Relaxed structures: La6TaO12

One point defect at a time was put into La6TaO12: O vacancy (next to 1 Ta); La vacancy; H interstitial. The perfect cell has 38 atoms. Its lattice was held, and the atoms relaxed.

La6TaO12 (R-3), relaxed in r2SCAN:
{"group": "R-3", "cell": {"a": 10.335, "c": 9.917}, "sites": [["La", "18f", 0.0516, 0.7923, 0.6528], ["O", "18f", 0.0385, 0.811, 0.4044], ["O", "18f", 0.0407, 0.8577, 0.8933], ["Ta", "3a", 0, 0, 0]]}

A neutral O vacancy (next to 1 Ta) in La6TaO12 (R-3), 38-atom cell, relaxed in r2SCAN:
37
Lattice="5.1673 -2.9834 6.6112 -5.1673 -2.9834 6.6112 0 -5.9667 -6.6112" pbc="T T T"
O 1.376 -7.614 -2.64
O -2.186 -6.265 -2.601
O 0.772 -3.907 -2.57
O -0.821 -8.1 -0.802
O 2.122 -5.654 -0.668
O -1.353 -4.307 -0.679
La 1.605 -7.907 -0.271
La -2.402 -6.413 -0.159
La 0.813 -3.638 -0.149
Ta -5.142 -8.934 -0.023
O -0.496 -1.655 0.995
O -3.476 -8.55 1.102
O 4.037 -7.727 1.062
O 1.159 -7.295 2.11
O -1.689 -6.183 2.43
O 0.359 -4.289 2.482
La 0.844 -9.734 3.149
La -3.734 -4.816 3.104
Ta 0.162 -6.151 3.158
La 2.723 -3.42 3.153
La -0.802 -2.103 3.36
La -2.754 -8.452 3.516
La 3.64 -7.099 3.485
O 1.667 -5.667 4.337
O -0.495 -7.499 4.405
O 0.548 -10.295 5.542
O 3.547 -3.349 5.484
O -3.885 -4.24 5.554
La -0.847 -8.301 6.775
La 2.404 -5.575 6.763
La -1.638 -4.059 6.934
O 1.345 -7.687 7.301
O -2.171 -6.289 7.326
O 0.777 -3.978 7.305
O -0.831 -8.003 9.198
O 2.192 -5.652 9.227
O -1.373 -4.235 9.249

A neutral O vacancy (next to 1 Ta) in La6TaO12 (R-3), 38-atom cell, relaxed in PBEsol:
37
Lattice="5.1218 -2.9571 6.5615 -5.1218 -2.9571 6.5615 0 -5.9142 -6.5615" pbc="T T T"
O 1.366 -7.541 -2.619
O -2.166 -6.217 -2.574
O 0.76 -3.868 -2.547
O -0.807 -8.029 -0.8
O 2.102 -5.597 -0.67
O -1.348 -4.27 -0.679
La 1.591 -7.837 -0.272
La -2.383 -6.358 -0.158
La 0.807 -3.605 -0.148
Ta -5.096 -8.856 -0.022
O -0.5 -1.655 0.989
O -3.429 -8.472 1.094
O 3.993 -7.645 1.058
O 1.166 -7.244 2.093
O -1.691 -6.126 2.412
O 0.364 -4.238 2.454
La 0.834 -9.638 3.124
Ta 0.162 -6.098 3.133
La -3.7 -4.772 3.08
La 2.696 -3.39 3.125
La -0.797 -2.09 3.339
La -2.727 -8.375 3.489
La 3.604 -7.035 3.463
O 1.662 -5.613 4.311
O -0.493 -7.456 4.368
O 3.5 -3.319 5.442
O 0.55 -10.188 5.5
O -3.841 -4.215 5.513
La -0.84 -8.234 6.727
La 2.385 -5.521 6.716
La -1.622 -4.025 6.879
O 1.338 -7.614 7.251
O -2.148 -6.242 7.274
O 0.763 -3.937 7.256
O -0.821 -7.936 9.126
O 2.169 -5.594 9.152
O -1.368 -4.205 9.176

A neutral La vacancy in La6TaO12 (R-3), 38-atom cell, relaxed in r2SCAN:
37
Lattice="5.1673 -2.9834 6.6112 -5.1673 -2.9834 6.6112 0 -5.9667 -6.6112" pbc="T T T"
O 1.441 -7.738 -2.625
O -2.199 -6.452 -2.469
O -0.732 -8.052 -0.713
O 2.147 -5.662 -0.735
La 1.652 -7.848 -0.157
O -1.3 -4.398 -0.196
La 0.808 -3.663 -0.163
La -2.399 -6.512 -0.104
Ta 0.002 -0.019 -0.019
O 3.975 -7.682 0.849
O -3.454 -8.604 1.028
O -0.491 -1.606 1.062
O 0.881 -7.179 2.114
O -1.807 -6.331 2.318
O 0.517 -4.323 2.267
La 0.877 -9.453 3.178
La -3.566 -4.769 3.178
La 2.735 -3.619 3.199
Ta -0.055 -5.947 3.292
La -2.781 -8.489 3.424
La -0.794 -2.28 3.427
O -4.153 -6.799 4.11
O -1.259 -4.614 4.32
O -0.558 -7.602 4.379
O 1.425 -5.481 4.479
O 0.543 -10.296 5.528
O 3.539 -3.476 5.496
O -3.967 -4.254 5.554
La -0.817 -8.358 6.741
La 2.448 -5.517 6.664
La -1.578 -4.145 6.743
O 1.383 -7.644 7.223
O -2.231 -6.355 7.339
O 0.798 -3.931 7.335
O -0.613 -7.76 9.062
O 2.176 -5.543 9.128
O -1.314 -4.259 9.217

A neutral La vacancy in La6TaO12 (R-3), 38-atom cell, relaxed in PBEsol:
37
Lattice="5.1218 -2.9571 6.5615 -5.1218 -2.9571 6.5615 0 -5.9142 -6.5615" pbc="T T T"
O 1.433 -7.665 -2.599
O -2.182 -6.412 -2.452
O -0.72 -7.984 -0.715
O 2.132 -5.603 -0.736
La 1.64 -7.782 -0.159
O -1.283 -4.362 -0.203
La 0.805 -3.62 -0.158
La -2.379 -6.452 -0.107
O 3.925 -7.605 0.857
O -3.406 -8.528 1.021
O -0.496 -1.608 1.053
O 0.877 -7.127 2.091
O 0.518 -4.269 2.245
O -1.81 -6.279 2.299
La 0.869 -9.369 3.151
La -3.533 -4.728 3.15
La 2.708 -3.585 3.174
Ta -0.056 -5.895 3.265
La -2.745 -8.413 3.399
La -0.787 -2.265 3.401
O -4.116 -6.737 4.083
O -0.557 -7.549 4.347
O -1.26 -4.554 4.283
O 1.422 -5.424 4.448
O 0.544 -10.189 5.488
O -3.926 -4.234 5.515
O 3.49 -3.44 5.456
La 2.432 -5.47 6.615
La -0.807 -8.288 6.698
La -1.568 -4.106 6.693
O 1.373 -7.579 7.173
O -2.204 -6.307 7.29
O 0.787 -3.894 7.284
O -0.611 -7.706 9.003
O 2.152 -5.495 9.052
O -1.306 -4.226 9.141
Ta -0.003 -5.921 13.105

A neutral H interstitial in La6TaO12 (R-3), 38-atom cell, relaxed in r2SCAN:
39
Lattice="5.1673 -2.9834 6.6112 -5.1673 -2.9834 6.6112 0 -5.9667 -6.6112" pbc="T T T"
O 1.374 -7.644 -2.656
O -2.122 -6.252 -2.705
O 0.792 -3.92 -2.62
O -0.78 -7.986 -0.765
O 2.178 -5.631 -0.738
O -1.351 -4.262 -0.679
La 1.54 -7.803 -0.227
La -2.402 -6.415 -0.183
La 0.851 -3.695 -0.159
O -3.438 -8.613 0.958
O -0.505 -1.595 1.013
O 3.989 -7.847 1.173
H 3.657 -8.652 1.605
O 1.177 -7.201 2.215
O -1.666 -6.325 2.184
O 0.55 -4.31 2.22
La 0.813 -9.569 3.132
La -3.533 -4.865 3.069
La 2.78 -3.402 3.117
Ta 0.01 -5.951 3.267
La -2.76 -8.492 3.392
La -0.802 -2.324 3.409
La 3.552 -6.981 3.567
O -0.525 -7.589 4.326
O -1.162 -4.679 4.309
O 1.657 -5.572 4.381
O -3.963 -4.302 5.46
O 3.544 -3.329 5.495
O 0.476 -10.279 5.576
Ta -5.037 -3.086 6.44
La -0.81 -8.233 6.705
La -1.533 -4.107 6.714
La 2.416 -5.49 6.755
O 1.37 -7.643 7.253
O -2.118 -6.298 7.271
O 0.815 -3.883 7.305
O -0.774 -8.013 9.153
O 2.142 -5.614 9.201
O -1.352 -4.257 9.176

A neutral H interstitial in La6TaO12 (R-3), 38-atom cell, relaxed in PBEsol:
39
Lattice="5.1218 -2.9571 6.5615 -5.1218 -2.9571 6.5615 0 -5.9142 -6.5615" pbc="T T T"
O -2.1 -6.203 -2.684
O 1.367 -7.572 -2.632
O 0.78 -3.882 -2.596
O -0.767 -7.918 -0.763
O 2.159 -5.575 -0.739
O -1.345 -4.227 -0.678
La 1.534 -7.738 -0.228
La -2.383 -6.359 -0.186
La 0.843 -3.658 -0.163
O -3.388 -8.532 0.948
O -0.513 -1.586 1.012
O 3.955 -7.781 1.171
H 3.634 -8.605 1.611
O 1.176 -7.149 2.196
O -1.669 -6.27 2.165
O 0.55 -4.255 2.202
La -3.502 -4.822 3.045
La 0.806 -9.48 3.104
La 2.751 -3.374 3.09
Ta 0.009 -5.897 3.241
La -2.732 -8.414 3.369
La -0.796 -2.308 3.386
La 3.519 -6.919 3.538
O -0.528 -7.536 4.294
O 1.655 -5.519 4.349
O -1.164 -4.625 4.277
O -3.918 -4.284 5.423
O 3.497 -3.296 5.449
O 0.476 -10.169 5.533
Ta -4.994 -3.055 6.391
La -0.803 -8.164 6.657
La 2.398 -5.439 6.706
La -1.524 -4.068 6.666
O 1.362 -7.571 7.201
O -2.099 -6.249 7.221
O 0.802 -3.845 7.254
O -0.762 -7.944 9.078
O 2.12 -5.558 9.128
O -1.346 -4.222 9.101
